Relaxed structures: Mg3Cd2HgTe6

One point defect at a time was put into Mg3Cd2HgTe6: Mg-on-Cd antisite (site 2 of 2); Te vacancy (site 3 of 6); Te vacancy (site 6 of 6). The perfect cell has 36 atoms. Its lattice was held, and the atoms relaxed.

Mg3Cd2HgTe6 (Cm), relaxed in N12 (VASP):
{"group": "Cm", "cell": {"a": 16.946, "b": 4.588, "c": 10.886, "beta": 105.55}, "sites": [["Cd", "2a", 0.0562, 0, 0.6135], ["Cd", "2a", 0.2773, 0.5, 0.5574], ["Hg", "2a", 0.39, 0, 0.2744], ["Mg", "2a", 0.1116, 0, 0.2211], ["Mg", "2a", 0.222, 0.5, 0.9451], ["Mg", "2a", 0.4428, 0, 0.8888], ["Te", "2a", 0.0174, 0.5, 0.1496], ["Te", "2a", 0.0691, 0.5, 0.7688], ["Te", "2a", 0.1795, 0, 0.4833], ["Te", "2a", 0.2337, 0, 0.093], ["Te", "2a", 0.3477, 0.5, 0.824], ["Te", "2a", 0.4028, 0.5, 0.4311]]}

A neutral Mg-on-Cd antisite (site 2 of 2) in Mg3Cd2HgTe6 (Cm), 36-atom cell, relaxed in HSE06 (our DFT code):
36
Lattice="-2.9418 0 10.5546 8.5214 6.918 0.0079 -8.5214 6.918 -0.0079" pbc="T T T"
Mg 4.57 4.612 0.58
Mg -3.959 6.918 0.575
Mg 4.57 9.224 0.58
Mg 0.64 2.302 1.174
Mg 0.637 6.918 1.175
Mg 0.64 11.534 1.174
Te 2.073 4.611 1.866
Te -6.445 6.918 1.892
Te 2.073 9.225 1.866
Te -1.866 2.308 2.447
Te -1.868 6.918 2.445
Te -1.866 11.529 2.447
Cd -2.106 4.613 4.091
Cd 6.437 6.918 4.101
Cd -2.106 9.223 4.091
Cd 2.491 4.607 4.679
Mg -6.025 6.918 4.664
Cd 2.491 9.229 4.679
Te -4.604 4.64 5.446
Te -4.604 9.196 5.446
Te 3.942 6.918 5.458
Te -0.022 4.613 6.016
Te -8.504 6.918 5.992
Te -0.022 9.223 6.016
Hg -0.246 2.3 7.647
Hg -0.246 11.536 7.647
Hg -0.252 6.918 7.657
Mg -4.183 4.611 8.214
Mg 4.34 6.918 8.226
Mg -4.183 9.225 8.214
Te -2.771 2.305 8.964
Te -2.777 6.918 8.968
Te -2.771 11.531 8.964
Te -6.655 4.613 9.555
Te 1.867 6.918 9.562
Te -6.655 9.223 9.555

A neutral Mg-on-Cd antisite (site 2 of 2) in Mg3Cd2HgTe6 (Cm), 36-atom cell, relaxed in PBEsol (our DFT code):
36
Lattice="-2.9226 0 10.4747 8.4585 6.8719 0.0058 -8.4585 6.8719 -0.0058" pbc="T T T"
Mg 4.537 4.581 0.578
Mg -3.927 6.872 0.57
Mg 4.537 9.162 0.578
Mg 0.633 2.288 1.173
Mg 0.63 6.872 1.177
Mg 0.633 11.456 1.173
Te 2.058 4.58 1.866
Te -6.398 6.872 1.876
Te 2.058 9.163 1.866
Te -1.855 2.29 2.449
Te -1.859 6.872 2.449
Te -1.855 11.453 2.449
Cd -2.092 4.58 4.064
Cd 6.38 6.872 4.073
Cd -2.092 9.164 4.064
Cd 2.468 4.58 4.646
Mg -5.98 6.872 4.628
Cd 2.468 9.164 4.646
Te -4.569 4.596 5.393
Te 3.903 6.872 5.4
Te -4.569 9.148 5.393
Te -8.454 6.872 5.946
Te -0.022 4.583 5.963
Te -0.022 9.161 5.963
Hg -0.246 2.287 7.58
Hg -0.251 6.872 7.588
Hg -0.246 11.457 7.58
Mg -4.148 4.578 8.145
Mg -4.148 9.166 8.145
Mg 4.309 6.872 8.154
Te -2.744 2.289 8.895
Te -2.751 6.872 8.899
Te -2.744 11.455 8.895
Te -6.61 4.581 9.475
Te 1.848 6.872 9.482
Te -6.61 9.163 9.475

A neutral Mg-on-Cd antisite (site 2 of 2) in Mg3Cd2HgTe6 (Cm), 36-atom cell, relaxed in r2SCAN (our DFT code):
36
Lattice="-2.9492 0 10.5538 8.5253 6.9178 0.003 -8.5253 6.9178 -0.003" pbc="T T T"
Mg 4.569 4.612 0.579
Mg -3.964 6.918 0.578
Mg 4.569 9.224 0.579
Mg 0.637 2.301 1.178
Mg 0.634 6.918 1.179
Mg 0.637 11.534 1.178
Te 2.072 4.611 1.861
Te -6.45 6.918 1.892
Te 2.072 9.225 1.861
Te -1.871 6.918 2.448
Te -1.87 2.307 2.45
Te -1.87 11.529 2.45
Cd -2.112 4.612 4.093
Cd 6.434 6.918 4.098
Cd -2.112 9.223 4.093
Cd 2.492 4.608 4.673
Mg -6.027 6.918 4.661
Cd 2.492 9.228 4.673
Te -4.608 4.64 5.447
Te -4.608 9.196 5.447
Te 3.94 6.918 5.454
Te -0.02 4.613 6.007
Te -8.507 6.918 5.987
Te -0.02 9.223 6.007
Hg -0.252 2.3 7.645
Hg -0.252 11.536 7.645
Hg -0.258 6.918 7.656
Mg -4.188 4.61 8.214
Mg 4.338 6.918 8.222
Mg -4.188 9.226 8.214
Te -2.78 2.304 8.967
Te -2.787 6.918 8.971
Te -2.78 11.531 8.967
Te -6.657 4.613 9.561
Te 1.869 6.918 9.563
Te -6.657 9.223 9.561

A neutral Mg-on-Cd antisite (site 2 of 2) in Mg3Cd2HgTe6 (Cm), 36-atom cell, relaxed in N12 (VASP):
36
Lattice="-2.9265 0 10.4847 8.4728 6.8814 0.0067 -8.4728 6.8814 -0.0067" pbc="T T T"
Mg 4.549 4.587 0.581
Mg -3.928 6.881 0.573
Mg 4.549 9.175 0.581
Mg 0.643 2.289 1.166
Mg 0.641 6.881 1.172
Mg 0.643 11.474 1.166
Te 2.065 4.585 1.849
Te 2.065 9.178 1.849
Te -6.404 6.881 1.871
Te -1.849 2.295 2.427
Te -1.851 6.881 2.426
Te -1.849 11.468 2.427
Cd -2.093 4.588 4.057
Cd 6.397 6.881 4.068
Cd -2.093 9.175 4.057
Cd 2.482 4.578 4.648
Mg -5.99 6.881 4.622
Cd 2.482 9.185 4.648
Te -4.576 4.622 5.409
Te 3.918 6.881 5.42
Te -4.576 9.14 5.409
Te -8.451 6.881 5.938
Te -0.019 4.589 5.965
Te -0.019 9.174 5.965
Hg -0.253 2.287 7.6
Hg -0.261 6.881 7.614
Hg -0.253 11.476 7.6
Mg -4.169 4.587 8.16
Mg 4.303 6.881 8.17
Mg -4.169 9.176 8.16
Te -2.778 2.292 8.911
Te -2.785 6.881 8.92
Te -2.778 11.47 8.911
Te -6.613 4.588 9.507
Te 1.86 6.881 9.515
Te -6.613 9.175 9.507

A neutral Te vacancy (site 3 of 6) in Mg3Cd2HgTe6 (Cm), 36-atom cell, relaxed in HSE06 (our DFT code):
35
Lattice="-2.9418 0 10.5546 8.5214 6.918 0.0079 -8.5214 6.918 -0.0079" pbc="T T T"
Mg 4.534 4.563 0.526
Mg 4.534 9.273 0.526
Mg -3.825 6.918 0.596
Mg 0.646 2.305 1.117
Mg 0.646 11.531 1.117
Mg 0.626 6.918 1.173
Te -6.419 6.918 1.819
Te 2.056 4.605 1.882
Te 2.056 9.231 1.882
Te -1.871 2.353 2.42
Te -1.871 11.483 2.42
Te -1.831 6.918 2.583
Cd 5.907 6.918 3.691
Cd -1.99 4.581 4.23
Cd -1.99 9.255 4.23
Cd -5.403 6.918 4.401
Cd 2.314 4.613 4.712
Cd 2.314 9.223 4.712
Te -4.563 4.532 5.492
Te 3.822 6.918 5.51
Te -4.563 9.305 5.492
Te -0.037 4.359 6.22
Te -0.037 9.477 6.22
Hg -0.242 6.918 7.516
Hg -8.744 5.535 7.598
Hg -8.744 8.301 7.598
Mg -4.162 4.612 8.284
Mg 4.293 6.918 8.336
Mg -4.162 9.224 8.284
Te -2.749 2.276 8.93
Te -2.749 11.56 8.93
Te -2.747 6.918 8.963
Te -6.656 4.656 9.537
Te -6.656 9.18 9.537
Te 1.797 6.918 9.578

A neutral Te vacancy (site 3 of 6) in Mg3Cd2HgTe6 (Cm), 36-atom cell, relaxed in PBEsol (our DFT code):
35
Lattice="-2.9226 0 10.4747 8.4585 6.8719 0.0058 -8.4585 6.8719 -0.0058" pbc="T T T"
Mg 4.495 4.526 0.529
Mg 4.495 9.218 0.529
Mg -3.79 6.872 0.602
Mg 0.643 2.284 1.102
Mg 0.643 11.459 1.102
Mg 0.609 6.872 1.182
Te -6.366 6.872 1.818
Te 2.034 4.573 1.886
Te 2.034 9.171 1.886
Te -1.858 2.347 2.415
Te -1.858 11.397 2.415
Te -1.824 6.872 2.611
Cd 5.844 6.872 3.652
Cd -1.978 4.543 4.221
Cd -1.978 9.201 4.221
Cd -5.35 6.872 4.378
Cd 2.276 4.582 4.684
Cd 2.276 9.162 4.684
Te -4.537 4.486 5.443
Te -4.537 9.258 5.443
Te 3.766 6.872 5.455
Te -0.042 4.304 6.202
Te -0.042 9.44 6.202
Hg -8.658 5.493 7.47
Hg -0.241 6.872 7.473
Hg -8.658 8.251 7.47
Mg -4.132 4.57 8.22
Mg -4.132 9.173 8.22
Mg 4.273 6.872 8.261
Te -2.688 2.257 8.833
Te -2.688 11.486 8.833
Te -2.726 6.872 8.896
Te -6.629 4.629 9.443
Te -6.629 9.114 9.443
Te 1.786 6.872 9.504

A neutral Te vacancy (site 3 of 6) in Mg3Cd2HgTe6 (Cm), 36-atom cell, relaxed in r2SCAN (our DFT code):
35
Lattice="-2.9492 0 10.5538 8.5253 6.9178 0.003 -8.5253 6.9178 -0.003" pbc="T T T"
Mg 4.532 4.561 0.525
Mg 4.532 9.275 0.525
Mg -3.839 6.918 0.604
Mg 0.645 2.304 1.119
Mg 0.645 11.532 1.119
Mg 0.622 6.918 1.179
Te -6.429 6.918 1.835
Te 2.055 4.605 1.881
Te 2.055 9.23 1.881
Te -1.874 2.355 2.425
Te -1.874 11.481 2.425
Te -1.837 6.918 2.589
Cd 5.911 6.918 3.697
Cd -2.001 4.584 4.236
Cd -2.001 9.252 4.236
Cd -5.421 6.918 4.422
Cd 2.311 4.617 4.708
Cd 2.311 9.219 4.708
Te -4.573 4.528 5.5
Te 3.821 6.918 5.514
Te -4.573 9.308 5.5
Te -0.038 4.348 6.219
Te -0.038 9.488 6.219
Hg -8.736 5.538 7.537
Hg -0.248 6.918 7.517
Hg -8.736 8.298 7.537
Mg -4.169 4.603 8.292
Mg 4.299 6.918 8.336
Mg -4.169 9.233 8.292
Te -2.739 2.273 8.926
Te -2.739 11.563 8.926
Te -2.759 6.918 8.966
Te -6.668 4.659 9.537
Te -6.668 9.176 9.537
Te 1.802 6.918 9.58

A neutral Te vacancy (site 3 of 6) in Mg3Cd2HgTe6 (Cm), 36-atom cell, relaxed in N12 (VASP):
35
Lattice="-2.9265 0 10.4847 8.4728 6.8814 0.0067 -8.4728 6.8814 -0.0067" pbc="T T T"
Mg 4.517 4.539 0.526
Mg 4.517 9.224 0.526
Mg -3.798 6.881 0.598
Mg 0.653 2.29 1.109
Mg 0.653 11.473 1.109
Mg 0.622 6.881 1.176
Te -6.376 6.881 1.808
Te 2.046 4.58 1.859
Te 2.046 9.182 1.859
Te -1.852 2.345 2.4
Te -1.852 11.418 2.4
Te -1.821 6.881 2.571
Cd 5.879 6.881 3.66
Cd -1.988 4.557 4.202
Cd -1.988 9.206 4.202
Cd -5.366 6.881 4.379
Cd 2.302 4.589 4.671
Cd 2.302 9.174 4.671
Te -4.538 4.503 5.466
Te 3.797 6.881 5.468
Te -4.538 9.26 5.466
Te -0.036 4.332 6.171
Te -0.036 9.431 6.171
Hg -8.691 5.48 7.502
Hg -0.257 6.881 7.49
Hg -8.691 8.283 7.502
Mg -4.147 4.579 8.244
Mg -4.147 9.183 8.244
Mg 4.259 6.881 8.281
Te -2.747 2.257 8.874
Te -2.759 6.881 8.919
Te -2.747 11.506 8.874
Te -6.618 4.633 9.487
Te 1.792 6.881 9.528
Te -6.618 9.13 9.487

A neutral Te vacancy (site 6 of 6) in Mg3Cd2HgTe6 (Cm), 36-atom cell, relaxed in HSE06 (our DFT code):
35
Lattice="-2.9418 0 10.5546 8.5214 6.918 0.0079 -8.5214 6.918 -0.0079" pbc="T T T"
Mg 4.594 4.591 0.589
Mg 4.594 9.245 0.589
Mg -4.06 6.918 0.839
Mg 0.436 2.672 1.085
Mg 0.436 11.164 1.085
Mg 0.644 6.918 1.222
Te 2.127 4.641 1.948
Te 2.127 9.195 1.948
Te -1.876 2.292 2.516
Te -1.825 6.918 2.546
Te -1.876 11.544 2.516
Cd -5.754 6.918 3.368
Cd -2.132 4.599 4.211
Cd -2.132 9.237 4.211
Cd 6.506 6.918 4.27
Cd 2.547 4.551 4.801
Cd 2.547 9.285 4.801
Te -4.672 4.77 5.408
Te -4.672 9.066 5.408
Te 3.959 6.918 5.505
Te -8.275 6.918 5.883
Te 0.001 4.603 6.083
Te 0.001 9.233 6.083
Hg -0.183 2.189 7.583
Hg -0.183 11.647 7.583
Hg -0.285 6.918 7.693
Mg -4.261 4.661 8.184
Mg -4.261 9.175 8.184
Mg 4.315 6.918 8.278
Te -2.772 2.326 8.926
Te -2.772 11.51 8.926
Te -2.797 6.918 9.019
Te 1.852 6.918 9.606
Te -6.709 4.691 9.655
Te -6.709 9.145 9.655

A neutral Te vacancy (site 6 of 6) in Mg3Cd2HgTe6 (Cm), 36-atom cell, relaxed in PBEsol (our DFT code):
35
Lattice="-2.9226 0 10.4747 8.4585 6.8719 0.0058 -8.4585 6.8719 -0.0058" pbc="T T T"
Mg 4.583 4.571 0.595
Mg 4.583 9.172 0.595
Mg -4.086 6.872 0.826
Mg 0.636 2.4 1.195
Mg 0.591 6.872 1.206
Mg 0.636 11.344 1.195
Te 2.111 4.61 1.931
Te 2.111 9.134 1.931
Te -1.808 2.262 2.5
Te -1.881 6.872 2.54
Te -1.808 11.481 2.5
Cd -5.974 6.872 3.452
Cd -2.132 4.547 4.16
Cd 6.436 6.872 4.217
Cd -2.132 9.196 4.16
Cd 2.527 4.528 4.739
Cd 2.527 9.216 4.739
Te -4.673 4.762 5.321
Te -4.673 8.982 5.321
Te 3.922 6.872 5.454
Te -8.201 6.872 5.798
Te -0.007 4.578 6.005
Te -0.007 9.166 6.005
Hg -0.212 2.191 7.5
Hg -0.212 11.553 7.5
Hg -0.282 6.872 7.617
Mg -4.234 4.614 8.117
Mg -4.234 9.129 8.117
Mg 4.318 6.872 8.214
Te -2.717 2.304 8.909
Te -2.782 6.872 8.924
Te -2.717 11.44 8.909
Te 1.841 6.872 9.507
Te -6.688 4.662 9.571
Te -6.688 9.082 9.571

A neutral Te vacancy (site 6 of 6) in Mg3Cd2HgTe6 (Cm), 36-atom cell, relaxed in r2SCAN (our DFT code):
35
Lattice="-2.9492 0 10.5538 8.5253 6.9178 0.003 -8.5253 6.9178 -0.003" pbc="T T T"
Mg 4.592 4.594 0.59
Mg 4.592 9.242 0.59
Mg -4.067 6.918 0.839
Mg 0.454 2.644 1.1
Mg 0.454 11.191 1.1
Mg 0.635 6.918 1.231
Te 2.125 4.639 1.947
Te 2.125 9.196 1.947
Te -1.874 2.288 2.518
Te -1.874 11.547 2.518
Te -1.838 6.918 2.552
Cd -5.782 6.918 3.351
Cd -2.142 4.594 4.214
Cd -2.142 9.241 4.214
Cd 6.501 6.918 4.27
Cd 2.551 4.547 4.797
Cd 2.551 9.288 4.797
Te -4.683 4.781 5.407
Te -4.683 9.055 5.407
Te 3.957 6.918 5.503
Te -8.261 6.918 5.858
Te 0.001 4.606 6.073
Te 0.001 9.229 6.073
Hg -0.187 2.183 7.566
Hg -0.187 11.653 7.566
Hg -0.299 6.918 7.694
Mg -4.268 4.656 8.187
Mg -4.268 9.18 8.187
Mg 4.316 6.918 8.276
Te -2.773 2.323 8.932
Te -2.773 11.512 8.932
Te -2.813 6.918 9.025
Te 1.854 6.918 9.604
Te -6.716 4.69 9.66
Te -6.716 9.146 9.66

A neutral Te vacancy (site 6 of 6) in Mg3Cd2HgTe6 (Cm), 36-atom cell, relaxed in N12 (VASP):
35
Lattice="-2.9265 0 10.4847 8.4728 6.8814 0.0067 -8.4728 6.8814 -0.0067" pbc="T T T"
Mg 4.573 4.571 0.592
Mg 4.573 9.191 0.592
Mg -3.984 6.881 0.791
Mg 0.418 2.687 1.081
Mg 0.418 11.076 1.081
Mg 0.641 6.881 1.225
Te 2.119 4.622 1.937
Te 2.119 9.141 1.937
Te -1.867 2.28 2.507
Te -1.817 6.881 2.537
Te -1.867 11.483 2.507
Cd -5.71 6.881 3.265
Cd -2.134 4.571 4.188
Cd -2.134 9.191 4.188
Cd 6.487 6.881 4.251
Cd 2.549 4.529 4.775
Cd 2.549 9.234 4.775
Te -4.66 4.761 5.373
Te -4.66 9.002 5.373
Te 3.951 6.881 5.478
Te -8.195 6.881 5.834
Te 0.004 4.584 6.027
Te 0.004 9.179 6.027
Hg -0.198 2.181 7.527
Hg -0.198 11.582 7.527
Hg -0.299 6.881 7.65
Mg -4.244 4.633 8.127
Mg -4.244 9.13 8.127
Mg 4.283 6.881 8.236
Te -2.774 2.315 8.876
Te -2.774 11.448 8.876
Te -2.809 6.881 8.974
Te -6.664 4.653 9.596
Te 1.844 6.881 9.556
Te -6.664 9.11 9.596
